Relaxed structures: K2AgSbBr6

In K2AgSbBr6, every K atom was replaced by Li, Na, Rb or Cs. Each began in the structure of K2AgSbBr6, and the atoms and the lattice relaxed within its symmetry.

Li2AgSbBr6 (Fm-3m), unstable to distortion according to a learned potential, relaxed in PBEsol (GPAW):
{"group": "Fm-3m", "cell": {"a": 10.932}, "sites": [["Ag", "4b", 0, 0, 0.5], ["Br", "24e", 0, 0, 0.2523], ["Li", "8c", 0.25, 0.25, 0.25], ["Sb", "4a", 0, 0, 0]]}

Na2AgSbBr6 (Fm-3m), unstable to distortion according to a learned potential, relaxed in PBEsol (GPAW):
{"group": "Fm-3m", "cell": {"a": 10.961}, "sites": [["Ag", "4b", 0, 0, 0.5], ["Br", "24e", 0, 0, 0.2521], ["Na", "8c", 0.25, 0.25, 0.25], ["Sb", "4a", 0, 0, 0]]}

Rb2AgSbBr6 (Fm-3m), unstable to distortion according to a learned potential, relaxed in r2SCAN (VASP):
{"group": "Fm-3m", "cell": {"a": 11.165}, "sites": [["Ag", "4b", 0, 0, 0.5], ["Br", "24e", 0, 0, 0.25], ["Rb", "8c", 0.25, 0.25, 0.25], ["Sb", "4a", 0, 0, 0]]}

Rb2AgSbBr6 (Fm-3m), unstable to distortion according to a learned potential, relaxed in PBEsol (GPAW):
{"group": "Fm-3m", "cell": {"a": 11.039}, "sites": [["Ag", "4b", 0, 0, 0.5], ["Br", "24e", 0, 0, 0.2516], ["Rb", "8c", 0.25, 0.25, 0.25], ["Sb", "4a", 0, 0, 0]]}

Rb2AgSbBr6 (Fm-3m), held on the lattice of K2AgSbBr6, relaxed in r2SCAN (VASP):
{"group": "Fm-3m", "cell": {"a": 11.129}, "sites": [["Ag", "4b", 0, 0, 0.5], ["Br", "24e", 0, 0, 0.2502], ["Rb", "8c", 0.25, 0.25, 0.25], ["Sb", "4a", 0, 0, 0]]}

Rb2AgSbBr6 (Fm-3m), held on the lattice of K2AgSbBr6, relaxed in PBEsol (GPAW):
{"group": "Fm-3m", "cell": {"a": 11.008}, "sites": [["Ag", "4b", 0, 0, 0.5], ["Br", "24e", 0, 0, 0.2518], ["Rb", "8c", 0.25, 0.25, 0.25], ["Sb", "4a", 0, 0, 0]]}
